Crystal record: SrVO2 (R-3m)

SrVO2 was modelled from CaVO2 (R-3m) by replacing Ca by Sr.

How was it computed?
Structure relaxed by r2SCAN in our DFT code. Relaxed separately: the hybrid HSE06 (our DFT code) and PBEsol (our DFT code).

Computing times, on virtual CPUs of a shared AMD EPYC server
Method | k-points | One run
r2SCAN (our DFT code) | 14×14×14 | 1.7 min on 1 CPU
PBEsol (our DFT code) | 14×14×14 | 58 s on 1 CPU
LAK (VASP) | 14×14×14 | not given
MS-B86bl (VASP) | 14×14×14 | not given
HSE06 (our DFT code) | 11×11×11 | 46 s on 8 CPUs
HSEsol (our DFT code) | 11×11×11 | 43 s on 8 CPUs
RPA@r2SCAN (VASP) | n/a | not given
PBEsol+DMFT (w2dynamics) | 16×16×16 | not given
One run is the wall time to compute the 4-atom cell from scratch, at fixed geometry with those k-points, plus any analysis of its bands, orbitals and charges, which differs between methods. The RPA's time for a cell covers about twenty starts of its program, on the primitive cell and several k-meshes, which count as one run. DMFT's k-points and times are for primitive cells, which can have fewer atoms, and one run covers its bands and all the iterations of its loop.

The density of states is a broadened average over interpolated bands, and can be 20% or more from the value at the Fermi level itself. Bulk SrVO2 was computed with parallel spins. At its relaxed geometry under PBEsol, the lower of two antiparallel starts ends about 180 meV per magnetic atom lower, so the moment, gap and stability given are not the ground state's.

Where are the atoms?
data_SrVO2
_symmetry_space_group_name_H-M 'R-3m'
_symmetry_Int_Tables_number 166
_cell_length_a 3.372
_cell_length_b 3.372
_cell_length_c 15.798
_cell_angle_alpha 90
_cell_angle_beta 90
_cell_angle_gamma 120
loop_
_atom_site_label
_atom_site_fract_x
_atom_site_fract_y
_atom_site_fract_z
O1 0 0 0.2344
Sr1 0 0 0
V1 0 0 0.5

What does the calculation predict?
Property | Method and value
Band gap (eV) | r2SCAN gives 0.31, HSE06 gives 1.66, PBEsol gives 0.00
Formation energy (eV/atom) | r2SCAN gives −2.482, HSE06 gives −2.513, PBEsol gives −2.127
Spin moment per atom (μB) | r2SCAN gives 0.75, HSE06 gives 0.75, PBEsol gives 0.66
Volume per atom (Å³) | r2SCAN gives 12.97, HSE06 gives 12.97, PBEsol gives 12.32
Density of states at E_F (states/eV per atom) | PBEsol gives 0.95
Highest phonon at Γ (cm⁻¹) | r2SCAN gives 450, HSE06 gives 458, PBEsol gives 437

In r2SCAN the valence edge is mainly V d; the conduction edge is mainly Sr d and V d. Dynamical mean-field theory (PBEsol+DMFT in w2dynamics; U = 5.8 eV and J = 0.64 eV on V d; a static U of 8 eV on O p) describes the paramagnet at 600 K. Such results depend on U and J, and a gap is typically 0.6 eV off. The paramagnet is an insulator, whose states are 89% V d just below the gap and 41% just above. It has a gap of about 3.2 eV and unscreened d moments of up to 2.9 μB.

What is known of its stability?
At 0 K, r2SCAN finds no imaginary vibration at the zone centre. The RPA's numerical error is about 5 meV per atom in a crystal with a clear gap and 15 in one without (40 in a magnetic metal), or at times three times that, so it doesn't resolve smaller differences. In RPA@r2SCAN (VASP), at the r2SCAN geometry, this crystal's formation energy from the elements is −2.389 eV/atom.